Relaxed structures: Sn2BiTaO6

In Sn2BiTaO6, every Bi atom was replaced by Sc, Ti or Sb. Each began in the structure of Sn2BiTaO6, and the atoms and the lattice relaxed within its symmetry.

Sn2ScTaO6 (Pmm2), unstable to distortion according to a learned potential, relaxed in r2SCAN+rVV10 (VASP):
{"group": "Pmm2", "cell": {"a": 3.945, "b": 8.023, "c": 4.304}, "sites": [["O", "1a", 0, 0, 0.5351], ["O", "1b", 0, 0.5, 0.5114], ["O", "1c", 0.5, 0, 0.9599], ["O", "1d", 0.5, 0.5, 0.0052], ["O", "2h", 0.5, 0.2592, 0.5296], ["Sc", "1c", 0.5, 0, 0.4154], ["Sn", "2g", 0, 0.2184, 0.853], ["Ta", "1d", 0.5, 0.5, 0.4273]]}

Sn2ScTaO6 (Pmm2), unstable to distortion according to a learned potential, relaxed in rev-vdW-DF2 (VASP):
{"group": "Pmm2", "cell": {"a": 3.977, "b": 8.076, "c": 4.288}, "sites": [["O", "1a", 0, 0, 0.5309], ["O", "1b", 0, 0.5, 0.5063], ["O", "1c", 0.5, 0, 0.9631], ["O", "1d", 0.5, 0.5, 0.0009], ["O", "2h", 0.5, 0.2591, 0.5247], ["Sc", "1c", 0.5, 0, 0.4221], ["Sn", "2g", 0, 0.219, 0.8588], ["Ta", "1d", 0.5, 0.5, 0.4292]]}

Sn2ScTaO6 (Pmm2), unstable to distortion according to a learned potential, relaxed in LDA (SIESTA):
{"group": "Pmm2", "cell": {"a": 3.934, "b": 7.978, "c": 4.167}, "sites": [["O", "1a", 0, 0, 0.5241], ["O", "1b", 0, 0.5, 0.5057], ["O", "1c", 0.5, 0, 0.9574], ["O", "1d", 0.5, 0.5, 0.9919], ["O", "2h", 0.5, 0.2591, 0.5223], ["Sc", "1c", 0.5, 0, 0.4253], ["Sn", "2g", 0, 0.2199, 0.8692], ["Ta", "1d", 0.5, 0.5, 0.4322]]}

Sn2TiTaO6 (Pmm2), relaxed in rev-vdW-DF2 (VASP):
{"group": "Pmm2", "cell": {"a": 4.016, "b": 8.072, "c": 4.001}, "sites": [["O", "1a", 0, 0, 0.507], ["O", "1b", 0, 0.5, 0.4917], ["O", "1c", 0.5, 0, 0.9771], ["O", "1d", 0.5, 0.5, 0.9777], ["O", "2h", 0.5, 0.2497, 0.5018], ["Sn", "2g", 0, 0.2264, 0.8728], ["Ta", "1d", 0.5, 0.5, 0.4632], ["Ti", "1c", 0.5, 0, 0.4538]]}

Sn2TiTaO6 (Pmm2), relaxed in LDA (SIESTA):
{"group": "Pmm2", "cell": {"a": 3.957, "b": 7.941, "c": 3.942}, "sites": [["O", "1a", 0, 0, 0.4973], ["O", "1b", 0, 0.5, 0.4878], ["O", "1c", 0.5, 0, 0.9716], ["O", "1d", 0.5, 0.5, 0.9743], ["O", "2h", 0.5, 0.2492, 0.4956], ["Sn", "2g", 0, 0.2266, 0.8889], ["Ta", "1d", 0.5, 0.5, 0.4642], ["Ti", "1c", 0.5, 0, 0.4555]]}

Sn2SbTaO6 (Pmm2), unstable to distortion according to a learned potential, relaxed in r2SCAN+rVV10 (VASP):
{"group": "Pmm2", "cell": {"a": 3.876, "b": 7.961, "c": 4.996}, "sites": [["O", "1a", 0, 0, 0.56], ["O", "1b", 0, 0.5, 0.5191], ["O", "1c", 0.5, 0, 0.9425], ["O", "1d", 0.5, 0.5, 0.0612], ["O", "2h", 0.5, 0.2651, 0.5482], ["Sb", "1c", 0.5, 0, 0.3607], ["Sn", "2g", 0, 0.2207, 0.8304], ["Ta", "1d", 0.5, 0.5, 0.4189]]}

Sn2SbTaO6 (Pmm2), unstable to distortion according to a learned potential, relaxed in rev-vdW-DF2 (VASP):
{"group": "Pmm2", "cell": {"a": 3.906, "b": 8.001, "c": 5.096}, "sites": [["O", "1a", 0, 0, 0.5613], ["O", "1b", 0, 0.5, 0.512], ["O", "1c", 0.5, 0, 0.9528], ["O", "1d", 0.5, 0.5, 0.0632], ["O", "2h", 0.5, 0.2665, 0.5463], ["Sb", "1c", 0.5, 0, 0.3639], ["Sn", "2g", 0, 0.2228, 0.8286], ["Ta", "1d", 0.5, 0.5, 0.4166]]}

Sn2SbTaO6 (Pmm2), unstable to distortion according to a learned potential, relaxed in LDA (SIESTA):
{"group": "Pmm2", "cell": {"a": 3.86, "b": 7.884, "c": 4.948}, "sites": [["O", "1a", 0, 0, 0.5627], ["O", "1b", 0, 0.5, 0.5122], ["O", "1c", 0.5, 0, 0.9263], ["O", "1d", 0.5, 0.5, 0.054], ["O", "2h", 0.5, 0.2676, 0.5504], ["Sb", "1c", 0.5, 0, 0.3678], ["Sn", "2g", 0, 0.2237, 0.8402], ["Ta", "1d", 0.5, 0.5, 0.4155]]}
